Relaxed structures: UGeTe

The amount of Nb in UGeTe was varied, by putting it in place of one U atom in cells of 30 and 12 atoms. In each cell the atoms and the lattice relaxed.

UGeTe (I4/mmm), spin-polarized, relaxed in PBEsol:
{"group": "I4/mmm", "cell": {"a": 4.072, "c": 16.857}, "sites": [["Ge", "4c", 0, 0.5, 0], ["Te", "4e", 0, 0, 0.317], ["U", "4e", 0, 0, 0.1237]]}

Nb substituting for U in UGeTe (I4/mmm), 10% Nb, spin-polarized, relaxed in PBEsol:
{"group": "I4", "cell": {"a": 9.026, "c": 16.893}, "sites": [["Ge", "4b", 0, 0.5, 0.1005], ["Ge", "8c", 0.098, 0.8039, 0.6015], ["Ge", "8c", 0.1002, 0.8, 0.1014], ["Nb", "2a", 0, 0, 0.713], ["Te", "2a", 0, 0, 0.2839], ["Te", "2a", 0, 0, 0.9092], ["Te", "8c", 0.098, 0.3029, 0.4156], ["Te", "8c", 0.0982, 0.2858, 0.7832], ["U", "2a", 0, 0, 0.4757], ["U", "8c", 0.0959, 0.3032, 0.2248], ["U", "8c", 0.102, 0.2981, 0.9778]]}

Nb substituting for U in UGeTe (I4/mmm), 25% Nb, spin-polarized, relaxed in PBEsol:
12
Lattice="-4.0036 4.0036 0 -3.9995 -3.9995 0 1.9997 1.9997 8.4196" pbc="T T T"
Ge -3.994 -2.07 0.054
Ge -6.074 0.009 0.054
Ge -1.929 -0.005 0.054
Ge -4.009 2.074 0.054
Nb 0 0 1.976
U -4.002 0.002 2.093
Te -2 -2 3.081
Te -2.002 2.002 3.122
Te 0 0 5.089
Te -4.002 0.002 5.321
U -2 -2 6.323
U -2.002 2.002 6.458
